Relaxed structures: Fe2PtPd

In Fe2PtPd, one Fe atom in 16 (site 1 of 3) was replaced by Ga or Mo. All runs used one cell of 32 atoms, in which the atoms and the lattice relaxed.

Ga substituting for Fe (site 1 of 3) in Fe2PtPd (P2/m), 1 in 16, spin-polarized, relaxed in PBEsol:
{"group": "C2/m", "cell": {"a": 10.771, "b": 10.766, "c": 7.863, "beta": 110.08}, "sites": [["Fe", "2c", 0, 0, 0.5], ["Fe", "4f", 0.25, 0.25, 0.5], ["Fe", "4h", 0, 0.2422, 0.5], ["Fe", "4i", 0.1215, 0.5, 0.9982], ["Fe", "4i", 0.1233, 0, 0.0005], ["Fe", "4i", 0.2425, 0, 0.5012], ["Fe", "8j", 0.1231, 0.2506, 0.0021], ["Ga", "2d", 0, 0.5, 0.5], ["Pd", "8j", 0.1876, 0.3745, 0.7498], ["Pd", "8j", 0.1883, 0.1249, 0.7553], ["Pt", "8j", 0.0627, 0.1248, 0.2507], ["Pt", "8j", 0.0645, 0.3743, 0.2538]]}

Mo substituting for Fe (site 1 of 3) in Fe2PtPd (P2/m), 1 in 16, spin-polarized, relaxed in PBEsol (doubtful):
{"group": "C2/m", "cell": {"a": 10.713, "b": 10.714, "c": 7.934, "beta": 109.74}, "sites": [["Fe", "2c", 0, 0, 0.5], ["Fe", "4f", 0.25, 0.25, 0.5], ["Fe", "4h", 0, 0.2498, 0.5], ["Fe", "4i", 0.1224, 0, 0.9993], ["Fe", "4i", 0.1234, 0.5, 0.0007], ["Fe", "4i", 0.2499, 0, 0.4997], ["Fe", "8j", 0.1223, 0.2493, 0.9986], ["Mo", "2d", 0, 0.5, 0.5], ["Pd", "8j", 0.1882, 0.1248, 0.7523], ["Pd", "8j", 0.189, 0.3746, 0.7536], ["Pt", "8j", 0.063, 0.1248, 0.2527], ["Pt", "8j", 0.0633, 0.3744, 0.251]]}
